Relaxed structures from a DFT study of As on O's site in Sc2O3 (Ia-3)

They can include metastable forms and reference structures, such as a clean host or a free molecule. Learned potentials proposed many of the starting structures, and made any amorphous part.

A periodic cell (AsO95Sc64, atomic moments summing to 0.7 μB), relaxed in r2SCAN:
160
Lattice="-9.8336 -9.8336 0 -9.8336 0 -9.8336 0 -9.8336 -9.8336" pbc="T T T"
O -11.208 -11.118 -18.778
O -13.822 -13.35 -18.382
O -16.042 -15.689 -18.292
Sc -11.982 -9.854 -17.269
Sc -12.655 -14.742 -17.201
Sc -14.761 -12.278 -16.868
Sc -9.803 -7.407 -16.876
O -8.49 -8.925 -16.275
O -16.026 -13.794 -16.153
O -13.488 -10.768 -16.151
O -15.567 -18.353 -16.117
O -10.847 -11.307 -16.108
O -13.825 -16.14 -16.036
O -18.158 -15.989 -15.839
O -11.288 -8.612 -15.808
O -13.355 -13.454 -15.701
Sc -16.992 -17.427 -14.977
Sc -9.838 -9.98 -14.94
Sc -17.2 -12.65 -14.75
Sc -12.296 -16.857 -14.747
Sc -14.72 -14.716 -14.743
Sc -9.839 -14.735 -14.746
Sc -12.322 -11.947 -14.749
Sc -14.751 -9.835 -14.743
Sc -9.762 -4.982 -14.714
O -13.362 -18.389 -13.813
O -16.072 -16.009 -13.84
O -11.232 -13.459 -13.812
O -8.431 -11.08 -13.815
O -13.348 -8.558 -13.799
As -9.217 -7.939 -13.643
O -10.762 -16.14 -13.468
O -15.685 -13.356 -13.454
O -13.815 -11.229 -13.457
O -13.442 -15.691 -13.353
O -8.546 -13.785 -13.35
O -11.122 -10.788 -13.406
O -6.233 -8.874 -13.414
O -18.357 -13.831 -13.344
O -10.827 -6.282 -13.323
Sc -14.746 -17.215 -12.653
Sc -9.841 -12.27 -12.642
Sc -16.86 -14.783 -12.283
Sc -11.93 -14.748 -12.294
Sc -12.606 -9.832 -12.295
Sc -7.724 -9.803 -12.266
Sc -2.804 -9.839 -12.293
Sc -11.961 -4.887 -12.263
Sc -9.827 -17.21 -11.953
Sc -14.738 -12.306 -11.94
Sc -4.928 -12.282 -11.939
Sc -9.906 -7.275 -11.469
O -11.117 -18.727 -11.249
O -8.541 -15.69 -11.249
O -13.453 -13.827 -11.217
O -16.025 -10.787 -11.237
O -6.221 -10.744 -11.241
O -10.77 -13.343 -11.121
O -18.709 -11.24 -11.133
O -8.903 -11.202 -11.12
O -11.176 -8.909 -11.101
O -13.824 -8.448 -11.119
O -3.977 -8.44 -11.134
O -5.856 -6.33 -11.118
O -8.532 -5.758 -11.081
O -10.782 -3.492 -11.106
O -11.225 -16.036 -10.784
O -16.129 -13.483 -10.771
O -6.324 -13.446 -10.771
O -13.334 -11.136 -10.78
O -3.542 -11.11 -10.766
O -8.446 -8.537 -10.665
O -11.33 -6.104 -10.613
Sc -7.378 -16.863 -9.85
Sc -14.739 -9.856 -9.854
Sc -2.447 -7.724 -9.85
Sc -14.732 -14.76 -9.826
Sc -9.83 -14.757 -9.846
Sc -4.928 -14.737 -9.839
Sc -12.289 -12.658 -9.821
Sc -17.191 -11.956 -9.85
Sc -7.389 -11.926 -9.836
Sc -9.854 -9.87 -9.78
Sc -4.928 -9.815 -9.841
Sc -12.355 -7.747 -9.774
Sc -7.345 -6.993 -9.774
Sc -9.839 -4.833 -9.757
Sc -12.308 -2.79 -9.831
O -8.459 -13.44 -8.923
O -11.239 -11.143 -8.857
O -16.127 -8.552 -8.933
O -6.299 -8.535 -8.872
O -13.39 -6.198 -8.876
O -3.506 -6.217 -8.88
O -8.416 -3.622 -8.863
O -8.903 -16.144 -8.587
O -15.658 -11.263 -8.566
O -5.866 -11.218 -8.556
O -0.932 -8.439 -8.585
O -13.794 -13.388 -8.53
O -3.638 -8.898 -8.467
O -10.779 -8.437 -8.511
O -8.906 -6.297 -8.505
O -8.525 -0.956 -8.47
O -11.112 -13.838 -8.429
O -8.551 -10.788 -8.411
O -13.464 -8.916 -8.432
O -6.185 -5.85 -8.409
O -11.137 -3.937 -8.404
Sc -14.739 -7.371 -7.763
Sc -9.839 -12.314 -7.7
Sc -4.893 -7.382 -7.706
Sc -9.819 -2.453 -7.748
Sc -7.704 -14.705 -7.433
Sc -16.811 -9.867 -7.422
Sc -7.027 -9.829 -7.364
Sc -11.943 -9.844 -7.343
Sc -7.716 -4.916 -7.338
Sc -2.773 -4.948 -7.348
Sc -9.839 -7.37 -7
Sc -4.898 -2.487 -7.019
O -13.448 -10.807 -6.3
O -8.544 -8.89 -6.305
O -1.24 -5.894 -6.25
O -11.133 -5.847 -6.306
O -6.192 -3.992 -6.289
O -8.896 -13.366 -6.188
O -10.764 -11.231 -6.188
O -5.852 -8.436 -6.194
O -3.937 -6.34 -6.181
O -8.884 -3.501 -6.195
O -6.319 -11.116 -5.853
O -6.299 -1.312 -5.866
O -11.229 -8.55 -5.832
O -8.443 -6.196 -5.829
O -3.503 -3.654 -5.848
Sc -12.27 -11.968 -4.906
Sc -9.828 -9.841 -4.908
Sc -7.374 -7.726 -4.907
Sc -2.418 -7.076 -4.889
Sc -4.894 -4.936 -4.904
Sc -7.357 -2.807 -4.907
Sc -4.908 -0.037 -4.912
O -8.435 -11.133 -3.981
O -6.305 -6.207 -3.978
O -1.358 -3.652 -3.981
O -8.892 -8.45 -3.63
O -5.845 -3.525 -3.623
O -3.966 -1.412 -3.623
O -11.115 -10.788 -3.514
O -6.204 -8.894 -3.52
O -3.625 -5.864 -3.509
Sc -9.821 -12.306 -2.812
Sc -4.912 -7.378 -2.804
Sc -7.717 -9.845 -2.464
Sc -7.023 -4.913 -2.464
O -3.65 -3.953 -1.394
O -5.849 -6.296 -1.295
O -8.43 -8.55 -0.958
Sc -9.818 -9.833 -0.018

A periodic cell (AsO95Sc64, charge +2, atomic moments summing to 0.6 μB), relaxed in r2SCAN:
160
Lattice="-9.8336 -9.8336 0 -9.8336 0 -9.8336 0 -9.8336 -9.8336" pbc="T T T"
O -11.242 -11.131 -18.748
O -13.827 -13.339 -18.361
O -16.047 -15.67 -18.254
Sc -12.665 -14.733 -17.186
Sc -11.959 -9.839 -17.218
Sc -9.842 -7.335 -16.865
Sc -14.76 -12.266 -16.84
O -8.42 -8.806 -16.229
O -15.613 -18.263 -16.075
O -16.041 -13.788 -16.126
O -10.806 -11.303 -16.102
O -13.461 -10.754 -16.123
O -13.829 -16.111 -16.029
O -18.283 -16.013 -15.672
O -13.352 -13.433 -15.662
O -11.249 -8.502 -15.735
Sc -8.98 -10.632 -15.542
Sc -17.07 -17.475 -14.902
Sc -12.325 -16.853 -14.737
Sc -14.749 -14.707 -14.728
Sc -9.862 -14.745 -14.74
Sc -17.22 -12.61 -14.731
Sc -12.299 -11.937 -14.739
Sc -4.963 -9.854 -14.73
As -10.367 -9.171 -13.943
O -13.443 -18.381 -13.812
O -16.147 -16.006 -13.824
O -11.219 -13.446 -13.786
O -13.424 -8.522 -13.823
O -8.314 -11.262 -13.724
O -10.793 -16.133 -13.457
O -13.789 -11.204 -13.451
O -15.7 -13.333 -13.445
O -6.38 -8.85 -13.414
O -10.714 -6.235 -13.441
O -13.483 -15.693 -13.332
O -8.527 -13.89 -13.347
O -18.393 -13.774 -13.339
O -11.084 -10.827 -13.21
Sc -14.787 -17.19 -12.637
Sc -9.791 -12.376 -12.584
Sc -11.958 -14.754 -12.273
Sc -16.887 -14.725 -12.288
Sc -12.672 -9.777 -12.272
Sc -2.839 -9.819 -12.279
Sc -11.948 -4.878 -12.294
Sc -7.688 -9.938 -12.231
Sc -9.851 -17.198 -11.925
Sc -14.749 -12.278 -11.939
Sc -4.914 -12.3 -11.912
Sc -9.969 -7.347 -11.878
O -11.14 -18.727 -11.206
O -8.554 -15.686 -11.202
O -13.473 -13.801 -11.216
O -16.045 -10.768 -11.222
O -6.204 -10.77 -11.21
O -8.579 -5.864 -11.243
O -10.78 -13.372 -11.097
O -8.894 -11.254 -11.078
O -18.736 -11.219 -11.062
O -11.169 -8.912 -11.106
O -13.814 -8.422 -11.116
O -4.011 -8.427 -11.12
O -5.885 -6.293 -11.128
O -10.782 -3.517 -11.115
O -8.475 -8.542 -10.916
O -11.243 -16.036 -10.758
O -16.161 -13.448 -10.761
O -13.357 -11.109 -10.773
O -3.541 -11.115 -10.767
O -11.263 -6.206 -10.769
O -6.318 -13.454 -10.749
Sc -14.723 -9.829 -9.869
Sc -7.396 -7.032 -9.862
Sc -9.839 -4.938 -9.859
Sc -7.393 -16.831 -9.823
Sc -9.854 -14.751 -9.808
Sc -4.926 -14.736 -9.815
Sc -12.303 -12.632 -9.823
Sc -7.382 -11.952 -9.78
Sc -17.207 -11.944 -9.827
Sc -9.851 -9.844 -9.801
Sc -4.923 -9.82 -9.808
Sc -0.02 -9.811 -9.812
Sc -12.303 -7.729 -9.784
Sc -2.481 -7.717 -9.829
Sc -4.925 -4.915 -9.835
Sc -12.325 -2.811 -9.843
O -16.092 -8.501 -8.957
O -8.458 -13.454 -8.875
O -11.244 -11.113 -8.875
O -6.345 -8.54 -8.906
O -13.356 -6.182 -8.881
O -3.545 -6.199 -8.888
O -8.461 -3.644 -8.911
O -15.673 -11.216 -8.565
O -8.905 -6.32 -8.556
O -8.903 -16.125 -8.526
O -13.833 -13.35 -8.535
O -5.865 -11.21 -8.526
O -10.773 -8.441 -8.504
O -0.955 -8.431 -8.531
O -11.158 -4.031 -8.48
O -11.14 -13.801 -8.427
O -8.56 -10.764 -8.411
O -13.465 -8.89 -8.433
O -3.646 -8.892 -8.433
O -6.231 -5.851 -8.45
O -8.572 -0.942 -8.266
Sc -14.713 -7.326 -7.753
Sc -9.91 -2.561 -7.839
Sc -9.859 -12.278 -7.703
Sc -4.936 -7.366 -7.716
Sc -16.726 -9.763 -7.51
Sc -7.728 -14.713 -7.362
Sc -7.048 -9.813 -7.355
Sc -7.729 -4.919 -7.389
Sc -2.813 -4.918 -7.367
Sc -11.965 -9.825 -7.347
Sc -9.851 -7.361 -7.008
Sc -4.936 -2.48 -7.031
O -13.542 -10.771 -6.297
O -8.571 -8.871 -6.287
O -11.141 -5.835 -6.295
O -1.289 -5.834 -6.29
O -6.186 -4.015 -6.301
O -8.894 -13.32 -6.192
O -10.814 -11.214 -6.185
O -5.882 -8.419 -6.2
O -3.963 -6.325 -6.193
O -8.883 -3.371 -6.175
O -8.449 -6.155 -5.858
O -3.532 -3.625 -5.855
O -6.508 -1.265 -5.873
O -6.327 -11.101 -5.843
O -11.258 -8.531 -5.83
Sc -9.84 -14.696 -4.911
Sc -12.322 -11.929 -4.904
Sc -9.857 -9.815 -4.894
Sc -4.94 -9.816 -4.909
Sc -7.397 -7.71 -4.9
Sc -2.452 -7.01 -4.873
Sc -4.874 -4.959 -4.909
Sc -7.268 -2.979 -4.842
O -6.306 -6.209 -3.969
O -1.414 -3.593 -3.968
O -8.464 -11.097 -3.946
O -8.915 -8.422 -3.606
O -5.791 -3.584 -3.586
O -4.032 -1.382 -3.617
O -11.158 -10.751 -3.508
O -6.234 -8.887 -3.509
O -3.609 -5.861 -3.507
Sc -9.854 -12.261 -2.788
Sc -4.937 -7.374 -2.801
Sc -7.74 -9.815 -2.434
Sc -7.008 -4.953 -2.416
O -3.637 -3.974 -1.381
O -5.857 -6.306 -1.265
O -8.459 -8.535 -0.901

A periodic cell (AsO95Sc64, charge +5), relaxed in r2SCAN:
160
Lattice="-9.8336 -9.8336 0 -9.8336 0 -9.8336 0 -9.8336 -9.8336" pbc="T T T"
O -11.249 -11.142 -18.769
O -13.835 -13.329 -18.387
O -16.042 -15.656 -18.274
Sc -11.959 -9.919 -17.252
Sc -12.686 -14.729 -17.204
Sc -14.79 -12.263 -16.869
Sc -9.743 -7.349 -16.855
O -8.357 -8.817 -16.193
O -15.541 -18.276 -16.097
O -16.048 -13.776 -16.132
O -10.81 -11.349 -16.145
O -13.473 -10.738 -16.133
O -13.828 -16.097 -16.04
Sc -8.9 -10.747 -15.927
O -18.241 -16.014 -15.677
O -13.368 -13.421 -15.693
O -10.911 -8.783 -15.323
Sc -16.96 -17.435 -14.951
Sc -12.365 -11.93 -14.781
Sc -12.313 -16.829 -14.749
Sc -14.744 -14.684 -14.73
Sc -9.881 -14.69 -14.745
Sc -17.23 -12.602 -14.737
Sc -4.914 -9.844 -14.711
O -8.823 -10.554 -13.89
O -13.425 -18.372 -13.805
O -16.113 -15.993 -13.821
O -11.245 -13.378 -13.776
As -10.209 -9.303 -13.774
O -13.36 -8.537 -13.824
O -10.767 -16.074 -13.465
O -13.837 -11.214 -13.453
O -18.397 -13.795 -13.353
O -15.713 -13.328 -13.448
O -6.379 -8.811 -13.428
O -10.71 -6.343 -13.449
O -13.465 -15.676 -13.342
O -8.521 -13.627 -13.348
O -11.23 -10.661 -13.335
Sc -14.749 -17.166 -12.622
Sc -9.888 -12.321 -12.575
Sc -16.873 -14.717 -12.297
Sc -11.967 -14.744 -12.267
Sc -2.81 -9.813 -12.273
Sc -11.94 -4.876 -12.305
Sc -12.813 -9.804 -12.225
Sc -7.612 -9.841 -12.16
Sc -9.847 -17.18 -11.934
Sc -14.775 -12.297 -11.933
Sc -4.893 -12.294 -11.934
Sc -9.939 -7.274 -11.826
O -11.122 -18.717 -11.165
O -8.56 -15.647 -11.236
O -13.473 -13.799 -11.208
O -8.867 -11.208 -11.175
O -16.053 -10.764 -11.211
O -6.178 -10.758 -11.225
O -11.183 -8.902 -11.228
O -8.564 -5.851 -11.24
O -10.78 -13.332 -11.104
O -13.859 -8.412 -11.117
O -3.982 -8.418 -11.105
O -5.875 -6.289 -11.126
O -10.779 -3.52 -11.129
O -18.737 -11.207 -11.039
O -8.459 -8.514 -10.924
O -11.241 -16.025 -10.754
O -16.164 -13.449 -10.751
O -6.31 -13.433 -10.779
O -13.383 -11.122 -10.753
O -3.532 -11.114 -10.78
O -11.257 -6.196 -10.769
Sc -7.383 -16.806 -9.853
Sc -14.737 -9.827 -9.861
Sc -9.831 -4.936 -9.876
Sc -12.344 -2.823 -9.884
Sc -9.839 -19.627 -9.817
Sc -9.849 -14.742 -9.81
Sc -4.933 -14.722 -9.835
Sc -12.312 -12.635 -9.805
Sc -17.198 -11.948 -9.828
Sc -7.38 -11.947 -9.803
Sc -9.871 -9.837 -9.818
Sc -4.898 -9.82 -9.799
Sc -12.318 -7.726 -9.813
Sc -2.469 -7.712 -9.802
Sc -7.365 -7.013 -9.844
Sc -4.917 -4.923 -9.838
O -16.087 -8.475 -8.974
O -8.454 -13.441 -8.89
O -11.244 -11.102 -8.898
O -6.329 -8.535 -8.92
O -13.353 -6.178 -8.913
O -3.542 -6.207 -8.881
O -8.477 -3.643 -8.924
O -10.774 -8.426 -8.553
O -8.894 -6.31 -8.558
O -8.899 -16.132 -8.531
O -13.819 -13.367 -8.533
O -15.67 -11.203 -8.538
O -5.883 -11.206 -8.545
O -8.573 -10.747 -8.461
O -13.462 -8.882 -8.451
O -11.185 -4.067 -8.525
O -11.13 -13.807 -8.419
O -3.628 -8.904 -8.415
O -0.959 -8.475 -8.401
O -6.223 -5.848 -8.441
O -8.562 -0.944 -8.209
Sc -9.974 -2.63 -7.91
Sc -14.687 -7.298 -7.781
Sc -9.858 -12.268 -7.709
Sc -4.936 -7.376 -7.715
Sc -16.644 -9.707 -7.52
Sc -7.716 -14.692 -7.378
Sc -11.966 -9.809 -7.359
Sc -7.064 -9.798 -7.372
Sc -2.784 -4.953 -7.374
Sc -7.725 -4.922 -7.415
Sc -4.878 -2.501 -7.061
Sc -9.857 -7.339 -7.02
O -13.552 -10.776 -6.305
O -8.576 -8.839 -6.302
O -1.279 -5.98 -6.3
O -11.136 -5.781 -6.291
O -6.163 -4.014 -6.318
O -8.914 -13.338 -6.197
O -10.813 -11.196 -6.198
O -5.892 -8.41 -6.203
O -3.943 -6.353 -6.189
O -8.848 -3.277 -6.209
O -6.341 -11.088 -5.861
O -11.26 -8.505 -5.855
O -3.502 -3.643 -5.871
O -8.462 -6.095 -5.848
O -6.623 -1.249 -5.803
Sc -9.821 -14.723 -4.915
Sc -12.297 -11.936 -4.912
Sc -9.853 -9.8 -4.901
Sc -4.969 -9.809 -4.921
Sc -7.408 -7.682 -4.908
Sc -2.471 -7.021 -4.869
Sc -4.849 -4.966 -4.92
Sc -7.198 -2.998 -4.934
O -6.314 -6.169 -3.982
O -1.399 -3.626 -3.985
O -8.461 -11.091 -3.942
O -8.915 -8.409 -3.61
O -5.772 -3.559 -3.622
O -4.007 -1.373 -3.625
O -11.144 -10.757 -3.511
O -6.224 -8.86 -3.513
O -3.582 -5.875 -3.538
Sc -9.841 -12.261 -2.79
Sc -4.954 -7.347 -2.813
Sc -7.737 -9.805 -2.44
Sc -7.022 -4.898 -2.432
O -3.634 -3.982 -1.417
O -5.867 -6.269 -1.3
O -8.459 -8.515 -0.899

A periodic cell (AsO95Sc64, charge +4, atomic moments summing to 0.7 μB), relaxed in r2SCAN:
160
Lattice="-9.8336 -9.8336 0 -9.8336 0 -9.8336 0 -9.8336 -9.8336" pbc="T T T"
O -11.247 -11.132 -18.743
O -13.828 -13.341 -18.368
O -16.041 -15.669 -18.253
Sc -12.669 -14.74 -17.194
Sc -11.957 -9.883 -17.236
Sc -14.776 -12.27 -16.853
Sc -9.789 -7.327 -16.857
O -15.575 -18.273 -16.097
O -16.043 -13.783 -16.123
O -10.772 -11.277 -16.105
O -13.461 -10.753 -16.133
O -8.415 -8.832 -16.148
O -13.828 -16.109 -16.032
O -18.267 -16.017 -15.667
O -13.353 -13.433 -15.681
Sc -8.848 -10.769 -15.7
O -11.182 -8.616 -15.48
Sc -16.983 -17.441 -14.943
Sc -12.327 -11.938 -14.784
Sc -12.317 -16.847 -14.739
Sc -14.737 -14.695 -14.725
Sc -9.866 -14.731 -14.74
Sc -17.224 -12.604 -14.729
Sc -4.936 -9.856 -14.725
As -10.298 -9.197 -14.046
O -13.44 -18.38 -13.803
O -16.123 -15.995 -13.82
O -11.214 -13.38 -13.779
O -8.368 -11.195 -13.765
O -13.368 -8.521 -13.807
O -10.782 -16.103 -13.456
O -13.784 -11.216 -13.453
O -10.716 -6.328 -13.452
O -15.703 -13.327 -13.445
O -11.134 -10.63 -13.418
O -6.405 -8.831 -13.439
O -13.47 -15.685 -13.332
O -18.396 -13.788 -13.344
O -8.532 -13.844 -13.329
Sc -14.768 -17.177 -12.626
Sc -9.788 -12.357 -12.611
Sc -16.876 -14.718 -12.29
Sc -11.953 -14.739 -12.267
Sc -2.824 -9.819 -12.268
Sc -11.945 -4.875 -12.285
Sc -7.633 -9.953 -12.219
Sc -12.742 -9.797 -12.238
Sc -9.848 -17.191 -11.922
Sc -14.755 -12.29 -11.937
Sc -4.897 -12.304 -11.908
Sc -9.944 -7.291 -11.84
O -11.131 -18.722 -11.169
O -8.552 -15.681 -11.197
O -13.469 -13.8 -11.21
O -16.044 -10.77 -11.219
O -6.184 -10.775 -11.207
O -11.158 -8.905 -11.212
O -8.57 -5.851 -11.237
O -10.769 -13.346 -11.107
O -8.889 -11.244 -11.108
O -13.826 -8.427 -11.117
O -3.998 -8.424 -11.107
O -5.881 -6.289 -11.126
O -10.78 -3.518 -11.113
O -18.737 -11.213 -11.036
O -8.458 -8.537 -10.981
O -11.241 -16.027 -10.751
O -16.16 -13.447 -10.757
O -13.358 -11.116 -10.768
O -3.533 -11.116 -10.764
O -11.248 -6.202 -10.762
O -6.311 -13.453 -10.748
Sc -14.726 -9.835 -9.865
Sc -7.38 -7.028 -9.859
Sc -9.827 -4.929 -9.851
Sc -12.33 -2.817 -9.85
Sc -7.385 -16.825 -9.826
Sc -9.851 -14.739 -9.811
Sc -4.926 -14.733 -9.814
Sc -12.299 -12.636 -9.813
Sc -7.38 -11.957 -9.779
Sc -17.197 -11.949 -9.823
Sc -9.849 -9.844 -9.823
Sc -4.909 -9.821 -9.796
Sc -0.01 -9.8 -9.801
Sc -12.303 -7.735 -9.801
Sc -2.477 -7.71 -9.809
Sc -4.922 -4.915 -9.833
O -16.082 -8.494 -8.966
O -8.454 -13.45 -8.872
O -11.235 -11.106 -8.891
O -6.343 -8.539 -8.911
O -13.344 -6.188 -8.9
O -3.547 -6.2 -8.88
O -8.465 -3.637 -8.904
O -15.668 -11.205 -8.559
O -8.895 -6.316 -8.557
O -8.901 -16.131 -8.515
O -13.83 -13.353 -8.53
O -5.872 -11.21 -8.528
O -10.765 -8.437 -8.542
O -11.164 -4.04 -8.488
O -11.135 -13.802 -8.42
O -8.564 -10.752 -8.435
O -13.456 -8.891 -8.446
O -3.636 -8.895 -8.416
O -0.963 -8.449 -8.437
O -6.229 -5.848 -8.446
O -8.564 -0.941 -8.201
Sc -9.934 -2.583 -7.859
Sc -14.69 -7.318 -7.77
Sc -9.857 -12.271 -7.703
Sc -4.946 -7.368 -7.718
Sc -16.688 -9.74 -7.521
Sc -7.718 -14.7 -7.365
Sc -11.96 -9.823 -7.355
Sc -7.054 -9.808 -7.356
Sc -7.719 -4.914 -7.388
Sc -2.809 -4.919 -7.376
Sc -9.849 -7.354 -7.017
Sc -4.928 -2.483 -7.032
O -13.54 -10.773 -6.296
O -8.57 -8.86 -6.288
O -1.293 -5.91 -6.297
O -11.137 -5.818 -6.291
O -6.187 -4.007 -6.284
O -8.906 -13.333 -6.188
O -10.811 -11.21 -6.188
O -5.878 -8.419 -6.196
O -3.976 -6.321 -6.194
O -8.864 -3.312 -6.175
O -8.455 -6.132 -5.854
O -3.525 -3.631 -5.855
O -6.53 -1.271 -5.878
O -6.325 -11.094 -5.842
O -11.256 -8.523 -5.845
Sc -9.83 -14.707 -4.91
Sc -12.312 -11.934 -4.905
Sc -9.855 -9.81 -4.893
Sc -4.945 -9.814 -4.911
Sc -7.401 -7.7 -4.899
Sc -2.517 -6.959 -4.878
Sc -4.886 -4.947 -4.912
Sc -7.245 -2.977 -4.816
O -6.31 -6.198 -3.963
O -1.408 -3.621 -3.969
O -8.462 -11.097 -3.934
O -8.912 -8.418 -3.6
O -5.784 -3.581 -3.577
O -4.026 -1.381 -3.615
O -11.152 -10.759 -3.503
O -6.22 -8.882 -3.508
O -3.609 -5.85 -3.511
Sc -9.846 -12.262 -2.78
Sc -4.944 -7.365 -2.8
Sc -7.736 -9.813 -2.43
Sc -7.01 -4.948 -2.404
O -3.629 -3.982 -1.386
O -5.854 -6.303 -1.268
O -8.459 -8.531 -0.887

A periodic cell (AsO47Sc32, charge +3), relaxed in r2SCAN:
80
Lattice="0 0 -9.8336 0 9.8336 0 9.8336 0 0" pbc="T T T"
Sc 4.954 0.03 -9.832
Sc 9.806 0.036 -9.78
Sc 7.341 2.127 -9.764
Sc 9.816 4.931 -9.829
Sc 4.895 4.954 -9.812
Sc 7.335 7.049 -9.826
Sc 2.459 7.716 -9.768
O 3.539 1.35 -8.985
O 6.293 3.672 -8.876
O 1.359 6.218 -8.88
O 8.413 8.568 -8.889
O 0.925 3.545 -8.532
O 8.499 5.83 -8.455
O 5.824 6.35 -8.514
O 3.991 8.484 -8.548
O 6.193 0.964 -8.419
O 8.868 1.408 -8.43
O 3.592 4.017 -8.428
O 1.247 8.928 -8.229
Sc 4.943 2.539 -7.753
Sc 9.739 7.306 -7.81
Sc 2.928 0.107 -7.503
Sc 7.005 4.94 -7.352
Sc 2.118 4.98 -7.379
Sc 7.689 9.823 -7.364
Sc 0.014 2.541 -7.017
Sc 4.885 7.389 -7.026
O 1.411 1.085 -6.372
O 4.057 1.433 -6.252
O 8.526 3.99 -6.264
O 3.647 5.868 -6.274
O 6.125 8.928 -6.286
O 5.852 3.557 -6.178
O 8.858 8.43 -6.244
O 0.944 6.546 -6.146
O 3.275 8.62 -5.856
O 1.384 3.741 -5.838
O 6.319 6.25 -5.84
O 8.42 1.265 -5.695
Sc 0.906 9.052 -5.713
Sc 2.637 2.259 -5.101
Sc 4.848 0.005 -4.889
Sc 4.969 4.952 -4.883
Sc 9.804 5.011 -4.906
Sc 7.33 7.767 -4.925
Sc 7.332 2.87 -4.842
Sc 2.562 6.915 -4.818
As 9.292 0.727 -4.144
O 6.166 1.324 -3.977
O 3.537 3.694 -3.983
O 8.435 6.317 -3.933
O 1.496 8.467 -3.843
O 3.395 1.035 -3.59
O 8.94 3.648 -3.597
O 4.033 6.295 -3.563
O 5.826 8.491 -3.608
O 6.212 3.995 -3.476
O 1.28 5.86 -3.488
O 8.517 9.005 -3.521
Sc 4.858 2.508 -2.791
Sc 0.024 7.366 -2.747
Sc 6.948 0.09 -2.414
Sc 2.79 4.93 -2.406
Sc 7.71 4.998 -2.435
Sc 2.179 9.747 -2.355
Sc 4.933 7.387 -2.075
Sc 9.653 2.546 -2.02
O 1.238 3.997 -1.383
O 6.194 5.887 -1.361
O 3.64 8.911 -1.363
O 5.82 1.445 -1.275
O 3.941 3.567 -1.275
O 8.887 6.34 -1.258
O 8.481 0.939 -1.247
O 0.937 8.453 -1.182
O 1.327 1.327 -1.106
O 8.388 3.654 -0.911
O 3.498 6.242 -0.902
O 6.306 8.581 -0.936
Sc 2.424 2.844 -0.031
